Relaxed structures: Cd6SSe5

In Cd6SSe5, every Cd atom was replaced by Zn or Hg. Each began in the structure of Cd6SSe5, and the atoms and the lattice relaxed within its symmetry.

Cd6SSe5 (Cm), relaxed in r2SCAN (VASP):
{"group": "Cm", "cell": {"a": 22.392, "b": 4.31, "c": 7.464, "beta": 109.44}, "sites": [["Cd", "2a", 0, 0, 0.9986], ["Cd", "2a", 0.0044, 0.5, 0.5056], ["Cd", "2a", 0.1641, 0, 0.506], ["Cd", "2a", 0.1648, 0.5, 0.9894], ["Cd", "2a", 0.3327, 0.5, 0.4987], ["Cd", "2a", 0.3341, 0, 0.0017], ["S", "2a", 0.1256, 0.5, 0.6246], ["Se", "2a", 0.1254, 0, 0.1265], ["Se", "2a", 0.2901, 0, 0.6251], ["Se", "2a", 0.2905, 0.5, 0.1225], ["Se", "2a", 0.4589, 0.5, 0.6229], ["Se", "2a", 0.4594, 0, 0.1284]]}

Cd6SSe5 (Cm), relaxed in optB88-vdW (SIESTA):
{"group": "Cm", "cell": {"a": 22.653, "b": 4.362, "c": 7.552, "beta": 109.45}, "sites": [["Cd", "2a", 0.0001, 0, 0.9983], ["Cd", "2a", 0.0047, 0.5, 0.5059], ["Cd", "2a", 0.1641, 0, 0.5069], ["Cd", "2a", 0.1644, 0.5, 0.9885], ["Cd", "2a", 0.3326, 0.5, 0.4983], ["Cd", "2a", 0.3341, 0, 0.002], ["S", "2a", 0.1257, 0.5, 0.6246], ["Se", "2a", 0.1255, 0, 0.127], ["Se", "2a", 0.2902, 0, 0.6253], ["Se", "2a", 0.2903, 0.5, 0.1221], ["Se", "2a", 0.4589, 0.5, 0.6226], ["Se", "2a", 0.4595, 0, 0.1286]]}

Zn6SSe5 (Cm), relaxed in optB88-vdW (SIESTA):
{"group": "Cm", "cell": {"a": 21.029, "b": 4.046, "c": 7.008, "beta": 109.46}, "sites": [["S", "2a", 0.1253, 0.5, 0.6246], ["Se", "2a", 0.1254, 0, 0.126], ["Se", "2a", 0.29, 0, 0.6256], ["Se", "2a", 0.2905, 0.5, 0.1226], ["Se", "2a", 0.4591, 0.5, 0.6232], ["Se", "2a", 0.4595, 0, 0.1282], ["Zn", "2a", 0.0001, 0, 0.9989], ["Zn", "2a", 0.0048, 0.5, 0.5054], ["Zn", "2a", 0.1637, 0, 0.5068], ["Zn", "2a", 0.1647, 0.5, 0.9874], ["Zn", "2a", 0.3327, 0.5, 0.4991], ["Zn", "2a", 0.3342, 0, 0.0022]]}

Hg6SSe5 (Cm), relaxed in r2SCAN (VASP):
{"group": "Cm", "cell": {"a": 22.589, "b": 4.349, "c": 7.531, "beta": 109.4}, "sites": [["Hg", "2a", 0.0005, 0, 0.0044], ["Hg", "2a", 0.1647, 0.5, 0.9952], ["Hg", "2a", 0.1684, 0, 0.5035], ["Hg", "2a", 0.3354, 0.5, 0.4941], ["Hg", "2a", 0.3358, 0, 0.0114], ["Hg", "2a", 0.4949, 0, 0.4919], ["S", "2a", 0.3742, 0, 0.3755], ["Se", "2a", 0.04, 0.5, 0.8704], ["Se", "2a", 0.0418, 0, 0.3787], ["Se", "2a", 0.2095, 0.5, 0.3729], ["Se", "2a", 0.2098, 0, 0.8786], ["Se", "2a", 0.3749, 0.5, 0.8736]]}

Hg6SSe5 (Cm), relaxed in PBE (VASP):
{"group": "Cm", "cell": {"a": 22.864, "b": 4.404, "c": 7.624, "beta": 109.41}, "sites": [["Hg", "2a", 0.0048, 0.5, 0.507], ["Hg", "2a", 0.1644, 0.5, 0.9887], ["Hg", "2a", 0.1645, 0, 0.5058], ["Hg", "2a", 0.332, 0.5, 0.4974], ["Hg", "2a", 0.3348, 0, 0.0036], ["Hg", "2a", 0.4997, 0.5, 0.9969], ["S", "2a", 0.1256, 0.5, 0.6246], ["Se", "2a", 0.1252, 0, 0.1262], ["Se", "2a", 0.2904, 0.5, 0.122], ["Se", "2a", 0.2904, 0, 0.6264], ["Se", "2a", 0.4585, 0.5, 0.6223], ["Se", "2a", 0.4597, 0, 0.129]]}

Hg6SSe5 (Cm), relaxed in optB88-vdW (SIESTA):
{"group": "Cm", "cell": {"a": 22.962, "b": 4.416, "c": 7.656, "beta": 109.43}, "sites": [["Hg", "2a", 0.0056, 0.5, 0.5088], ["Hg", "2a", 0.1636, 0.5, 0.9868], ["Hg", "2a", 0.1646, 0, 0.507], ["Hg", "2a", 0.3313, 0.5, 0.496], ["Hg", "2a", 0.3356, 0, 0.0059], ["Hg", "2a", 0.4996, 0.5, 0.9947], ["S", "2a", 0.126, 0.5, 0.624], ["Se", "2a", 0.1253, 0, 0.1274], ["Se", "2a", 0.2897, 0.5, 0.121], ["Se", "2a", 0.2905, 0, 0.628], ["Se", "2a", 0.4579, 0.5, 0.6201], ["Se", "2a", 0.4603, 0, 0.1303]]}

Hg6SSe5 (Cm), held on the lattice of Cd6SSe5, relaxed in r2SCAN (VASP):
{"group": "Cm", "cell": {"a": 22.394, "b": 4.31, "c": 7.465, "beta": 109.43}, "sites": [["Hg", "2a", 0.0008, 0, 0.0066], ["Hg", "2a", 0.1638, 0.5, 0.993], ["Hg", "2a", 0.1693, 0, 0.5046], ["Hg", "2a", 0.3353, 0.5, 0.4938], ["Hg", "2a", 0.3361, 0, 0.0115], ["Hg", "2a", 0.4945, 0, 0.4904], ["S", "2a", 0.374, 0, 0.3755], ["Se", "2a", 0.0394, 0.5, 0.8695], ["Se", "2a", 0.0424, 0, 0.3806], ["Se", "2a", 0.2094, 0.5, 0.3716], ["Se", "2a", 0.21, 0, 0.8795], ["Se", "2a", 0.3749, 0.5, 0.8734]]}

Hg6SSe5 (Cm), held on the lattice of Cd6SSe5, relaxed in optB88-vdW (SIESTA):
{"group": "Cm", "cell": {"a": 22.65, "b": 4.361, "c": 7.553, "beta": 109.44}, "sites": [["Hg", "2a", 0.0066, 0.5, 0.5133], ["Hg", "2a", 0.1627, 0.5, 0.987], ["Hg", "2a", 0.1652, 0, 0.5086], ["Hg", "2a", 0.328, 0.5, 0.4915], ["Hg", "2a", 0.3386, 0, 0.0138], ["Hg", "2a", 0.4986, 0.5, 0.9867], ["S", "2a", 0.1267, 0.5, 0.6245], ["Se", "2a", 0.125, 0, 0.1284], ["Se", "2a", 0.2891, 0.5, 0.1173], ["Se", "2a", 0.2911, 0, 0.6333], ["Se", "2a", 0.4557, 0.5, 0.6129], ["Se", "2a", 0.4628, 0, 0.1328]]}
